Orthorhombic Sc5Cr2C7 from first principles

The starting structure is that of Sc5Re2C7 (Cmmm), with Re replaced by Cr.

VASP relaxed the atoms and the lattice in PBE, with PBE PAW potentials (C, Sc_sv, Cr_pv), a 520 eV cutoff, Gaussian smearing of 0.1 eV and 4×4×8 k-points along the computed cell's own vectors. The spins are collinear and spin–orbit coupling is left out, so no moment has an orbital part. An atom's moment is the part within a sphere round it, so the atoms' moments needn't add up to the cell's.

Computing times, on virtual CPUs of a shared Intel Xeon server
Method | k-points | Work | Runs | Total CPU time
PBE (VASP) | 4×4×8 | 1 cell of 14 atoms, relaxed | 7 | 5.7 h
A total includes any relaxation, mostly from another method's geometry, and further runs for band edges, spin states, other properties or references, whose cells and meshes can differ.

The PBE formation energy is against the pure elements, each relaxed by the same method, and has no fitted corrections. In a test on known compounds, such values lay typically 0.05 eV per atom from measured enthalpies, and over 0.18 in one case of ten. It doesn't show whether the crystal is stable against other compounds.

The crystal is orthorhombic (Cmmm). Its 14-atom cell in JSON:
{"lattice_angstrom": [[3.7808, -6.8115, 0.0], [3.7808, 6.8115, 0.0], [0.0, 0.0, 3.1988]], "species": ["C", "C", "C", "C", "C", "C", "C", "Sc", "Sc", "Sc", "Sc", "Sc", "Cr", "Cr"], "fractional": [[0.0, 0.0, 0.0], [0.0, 0.5, 0.0], [0.5, 0.0, 0.0], [0.1781, 0.1781, 0.0], [0.8219, 0.8219, 0.0], [0.6234, 0.3766, 0.5], [0.3766, 0.6234, 0.5], [0.0794, 0.3392, 0.5], [0.3392, 0.0794, 0.5], [0.5, 0.5, 0.0], [0.9206, 0.6608, 0.5], [0.6608, 0.9206, 0.5], [0.7114, 0.2886, 0.0], [0.2886, 0.7114, 0.0]]}

Spin moments in μB, in the same order of atoms:
PBE: 0.00 0.00 0.00 0.00 0.00 0.00 0.00 0.00 0.00 0.00 0.00 0.00 0.00 0.00

Net spin moment of the 14-atom cell: PBE gives 0.00 μB
Formation energy: PBE gives −0.427 eV/atom
Volume: PBE gives 11.77 Å³ per atom

In PBE the state given has no atom with a moment of 0.1 μB or more, and no gap or one of under 0.1 eV. Its spins started with sizes of 3 μB on Cr. The crystal was first relaxed from a start with parallel spins, and two other patterns of signs were then tried at that geometry. Both ended with much the same moments as the first. An order that wasn't tried may lie lower. The relaxation kept the symmetry of the atoms and their starting spins. Any distortions of under 0.02 Å were then averaged out.